Monoclinic Rb3LaI6 from first principles

This crystal was built from Rb3LaCl6 (P-1) by replacing Cl by I.

Method
Structure relaxed by r2SCAN in our DFT code. Also run on that structure: the hybrid HSE06 (our DFT code) and all-electron PBEsol+SOC (Elk). Relaxed separately: PBEsol (our DFT code).

Computing times, on virtual CPUs of a shared Intel Xeon server
Method | k-points | One run
r2SCAN (our DFT code) | 4×4×4 | 2.5 min on 2 CPUs
PBEsol (our DFT code) | 4×4×4 | 2.3 min on 1 CPU
PBEsol+SOC (Elk) | 4×4×4 | not given
SCAN (GPAW) | 4×4×4 | not given
HSE06 (our DFT code) | 2×2×2 | 1.8 min on 2 CPUs
DD-RSH-CAM (VASP) | 2×2×2 | not given
HSE06+BSE (VASP) | 3×3×3 | not given
One run is the wall time to compute the 10-atom cell from scratch, at fixed geometry with those k-points, plus any analysis of its bands, orbitals and charges, which differs between methods. One run of DD-RSH-CAM (VASP) leaves out the run for its permittivity. The time of a method with +BSE in its name includes its semilocal bands and screening, but not the run whose gap it borrows.

The formation energy's elemental references include the I2 molecule.

Structure
The crystal is monoclinic (C2/m). Its primitive cell in POSCAR format:
Rb3LaI6
1.0
8.8828 -0.0499 -0.0634
4.2963 7.7751 0.0033
4.3325 2.474 7.6757
I Rb La
6 3 1
Direct
0.1789 0.6681 0.3461
0.8211 0.3319 0.6539
0.2758 0.2758 0.852
0.7242 0.7242 0.148
0.3319 0.8211 0.6539
0.6681 0.1789 0.3461
0 0 0
0.2449 0.2449 0.2834
0.7551 0.7551 0.7166
0.5 0.5 0.5

La has 6 I at 3.17 to 3.19 Å.

Properties
Property | r2SCAN | HSE06 | PBEsol | PBEsol+SOC
Band gap (eV) | 3.67 | 4.54 | 3.34 | 2.87
Formation energy (eV/atom) | −1.881 | n/a | −1.672 | n/a
Volume per atom (Å³) | 53.32 | n/a | 50.86 | n/a
Mean electronic permittivity | 2.91 | n/a | 3.19 | n/a
Highest TO phonon at Γ (cm⁻¹) | 135 | n/a | 138 | n/a

In r2SCAN the gap is direct; the valence edge is mainly I p; the conduction edge is mainly La f. The hybrid DD-RSH-CAM in the program VASP disagrees on the band gap, giving 6.06 eV.

Stability
At 0 K, r2SCAN finds a vibration that is very soft or unstable.